Computed properties of WAlAs (I4mm)

WAlAs was derived from MoAlAs (I4mm; itself made from WSi2 by substitution) by replacing Mo by W.

Structure relaxed by PBEsol in the program VASP. Relaxed separately: the machine-learned potential PET-OMat-S.

Computing times, on virtual CPUs of a shared server
Method | k-points | One run
PBEsol (VASP) | 11×11×11 | not given
r2SCAN (GPAW) | 11×11×11 | 6.7 min on 2 CPUs
PET-OMat-S | n/a | under 1 s on 1 CPU
One run is the wall time to compute the 3-atom cell from scratch, at fixed geometry with those k-points, plus any analysis of its bands, orbitals and charges, which differs between methods.

The density of states is a broadened average over interpolated bands, and can be 20% or more from the value at the Fermi level itself. The Fermi velocity is from interpolated bands, which at times puts it 10 to 20% too low.

Formation energy (eV/atom): PBEsol gives −0.155, PET-OMat-S gives −0.080
Volume per atom (Å³): PBEsol gives 14.87, PET-OMat-S gives 15.32
Bulk modulus (GPa): PET-OMat-S gives 159
Density of states at E_F (states/eV per atom): PBEsol gives 0.15
Mean Fermi velocity (10⁵ m/s): PBEsol gives 4.2

It has no band gap in PBEsol, and the states at the Fermi level are mainly W d.

At 0 K, PET-OMat-S finds no imaginary vibration in a supercell of 24 atoms.

Tetragonal, I4mm (No. 107), with a = 3.282 Å, c = 8.280 Å
Al 2a (0, 0, 0.334)
As 2a (0, 0, 0.659)
W 2a (0, 0, 0.007)